Relaxed structures: Ga5P2As2Sb

Biaxial strain was applied to Ga5P2As2Sb in the (001) plane. Positive strain is tensile. Indices refer to the conventional cell of the ordered crystal (I-4m2). The atoms and the rest of the lattice relaxed, so that the only stress is the imposed one.

Ga5P2As2Sb (I-4m2), +1.2% biaxial strain in the (001) plane, relaxed in PBEsol (VASP):
{"group": "I-4m2", "cell": {"a": 4.056, "c": 27.917}, "sites": [["As", "4f", 0, 0.5, 0.6424], ["Ga", "2b", 0, 0, 0.5], ["Ga", "4e", 0, 0, 0.0924], ["Ga", "4e", 0, 0, 0.3076], ["P", "4f", 0, 0.5, 0.0462], ["Sb", "2c", 0, 0.5, 0.25]]}

Ga5P2As2Sb (I-4m2), +2.4% biaxial strain in the (001) plane, relaxed in PBEsol (VASP):
{"group": "I-4m2", "cell": {"a": 4.104, "c": 27.599}, "sites": [["As", "4f", 0, 0.5, 0.6423], ["Ga", "2b", 0, 0, 0.5], ["Ga", "4e", 0, 0, 0.0923], ["Ga", "4e", 0, 0, 0.3077], ["P", "4f", 0, 0.5, 0.0461], ["Sb", "2c", 0, 0.5, 0.25]]}

Ga5P2As2Sb (I-4m2), +3.6% biaxial strain in the (001) plane, relaxed in PBEsol (VASP):
{"group": "I-4m2", "cell": {"a": 4.152, "c": 27.269}, "sites": [["As", "4f", 0, 0.5, 0.6421], ["Ga", "2b", 0, 0, 0.5], ["Ga", "4e", 0, 0, 0.0922], ["Ga", "4e", 0, 0, 0.3078], ["P", "4f", 0, 0.5, 0.0461], ["Sb", "2c", 0, 0.5, 0.25]]}

Ga5P2As2Sb (I-4m2), +3.6% biaxial strain in the (001) plane, other dimensions held, relaxed in PBEsol (VASP):
{"group": "I-4m2", "cell": {"a": 4.152, "c": 28.229}, "sites": [["As", "4f", 0, 0.5, 0.6425], ["Ga", "2b", 0, 0, 0.5], ["Ga", "4e", 0, 0, 0.0925], ["Ga", "4e", 0, 0, 0.3075], ["P", "4f", 0, 0.5, 0.0462], ["Sb", "2c", 0, 0.5, 0.25]]}
